Relaxed structures: YAl2Ge2

In YAl2Ge2, every Al atom was replaced by Si, Zn or Ga. Each began in the structure of YAl2Ge2, and the atoms and the lattice relaxed within its symmetry.

YAl2Ge2 (P-3m1), relaxed in vdW-DF2 (VASP):
{"group": "P-3m1", "cell": {"a": 4.395, "c": 6.755}, "sites": [["Al", "2d", "1/3", "2/3", 0.3532], ["Ge", "2d", "1/3", "2/3", 0.7403], ["Y", "1a", 0, 0, 0]]}

YSi2Ge2 (P-3m1), relaxed in PBEsol (our DFT code):
{"group": "P-3m1", "cell": {"a": 4.34, "c": 5.999}, "sites": [["Ge", "2d", "1/3", "2/3", 0.6806], ["Si", "2d", "1/3", "2/3", 0.2718], ["Y", "1a", 0, 0, 0]]}

YSi2Ge2 (P-3m1), relaxed in vdW-DF2 (VASP):
{"group": "P-3m1", "cell": {"a": 4.554, "c": 6.358}, "sites": [["Ge", "2d", "1/3", "2/3", 0.6667], ["Si", "2d", "1/3", "2/3", 0.2616], ["Y", "1a", 0, 0, 0]]}

YZn2Ge2 (P-3m1), relaxed in PBEsol (our DFT code):
{"group": "P-3m1", "cell": {"a": 4.136, "c": 6.618}, "sites": [["Ge", "2d", "1/3", "2/3", 0.7468], ["Y", "1a", 0, 0, 0], ["Zn", "2d", "1/3", "2/3", 0.3566]]}

YZn2Ge2 (P-3m1), relaxed in vdW-DF2 (VASP):
{"group": "P-3m1", "cell": {"a": 4.335, "c": 6.947}, "sites": [["Ge", "2d", "1/3", "2/3", 0.7519], ["Y", "1a", 0, 0, 0], ["Zn", "2d", "1/3", "2/3", 0.3562]]}

YGa2Ge2 (P-3m1), relaxed in PBEsol (our DFT code):
{"group": "P-3m1", "cell": {"a": 4.348, "c": 6.283}, "sites": [["Ga", "2d", "1/3", "2/3", 0.3327], ["Ge", "2d", "1/3", "2/3", 0.7349], ["Y", "1a", 0, 0, 0]]}

YGa2Ge2 (P-3m1), relaxed in vdW-DF2 (VASP):
{"group": "P-3m1", "cell": {"a": 4.554, "c": 6.701}, "sites": [["Ga", "2d", "1/3", "2/3", 0.3503], ["Ge", "2d", "1/3", "2/3", 0.751], ["Y", "1a", 0, 0, 0]]}

YGa2Ge2 (P-3m1), held on the lattice of YAl2Ge2, relaxed in r2SCAN (our DFT code):
{"group": "P-3m1", "cell": {"a": 4.235, "c": 6.66}, "sites": [["Ga", "2d", "1/3", "2/3", 0.3514], ["Ge", "2d", "1/3", "2/3", 0.738], ["Y", "1a", 0, 0, 0]]}

YGa2Ge2 (P-3m1), held on the lattice of YAl2Ge2, relaxed in PBEsol (our DFT code):
{"group": "P-3m1", "cell": {"a": 4.233, "c": 6.549}, "sites": [["Ga", "2d", "1/3", "2/3", 0.3484], ["Ge", "2d", "1/3", "2/3", 0.7409], ["Y", "1a", 0, 0, 0]]}

YGa2Ge2 (P-3m1), held on the lattice of YAl2Ge2, relaxed in vdW-DF2 (VASP):
{"group": "P-3m1", "cell": {"a": 4.395, "c": 6.755}, "sites": [["Ga", "2d", "1/3", "2/3", 0.3549], ["Ge", "2d", "1/3", "2/3", 0.7506], ["Y", "1a", 0, 0, 0]]}
